Relaxed structures: AgAu

The outermost plane of Ag on both faces of a (101) film of AgAu was replaced by Fe, Cu or Pt. The film has 8 atoms in its cell. They relaxed, at the in-plane lattice that an earlier step gave it.

A (101) film of AgAu, about 10 Å thick ({111} on the underlying cubic axes), relaxed in PBE (Quantum ESPRESSO):
8
Lattice="5.1162 0 0 0 2.9094 0 0 0 20.1771" pbc="T T F"
Ag 3.491 0 6.475
Au 0.941 1.455 6.516
Ag 1.808 0 8.896
Au 4.356 1.455 8.901
Ag 0.143 0 11.281
Au 2.711 1.455 11.276
Ag 3.576 0 13.702
Au 1.01 1.455 13.661

A (101) film of AgAu, about 10 Å thick ({111} on the underlying cubic axes), with Fe for the outermost Ag, spin-polarized, relaxed in PBE (Quantum ESPRESSO):
8
Lattice="5.1162 0 0 0 2.9094 0 0 0 20.2268" pbc="T T F"
Au 1.231 1.455 6.513
Fe 3.706 0 6.705
Au 4.388 1.455 8.851
Ag 1.852 0 8.96
Ag 0.099 0 11.267
Au 2.679 1.455 11.376
Fe 3.361 0 13.522
Au 0.72 1.455 13.714

A (101) film of AgAu, about 10 Å thick ({111} on the underlying cubic axes), with Cu for the outermost Ag, relaxed in PBE (Quantum ESPRESSO):
8
Lattice="5.1162 0 0 0 2.9094 0 0 0 20.2268" pbc="T T F"
Au 1.16 1.455 6.599
Cu 3.504 0 6.764
Au 4.396 1.455 8.828
Ag 1.867 0 9
Ag 0.084 0 11.227
Au 2.672 1.455 11.399
Cu 3.563 0 13.463
Au 0.791 1.455 13.627

A (101) film of AgAu, about 10 Å thick ({111} on the underlying cubic axes), with Pt for the outermost Ag, relaxed in PBE (Quantum ESPRESSO):
8
Lattice="5.1162 0 0 0 2.9094 0 0 0 20.2268" pbc="T T F"
Au 1.022 1.455 6.515
Pt 3.56 0 6.648
Ag 1.829 0 8.941
Au 4.392 1.455 8.915
Ag 0.123 0 11.286
Au 2.676 1.455 11.312
Pt 3.507 0 13.579
Au 0.929 1.455 13.712
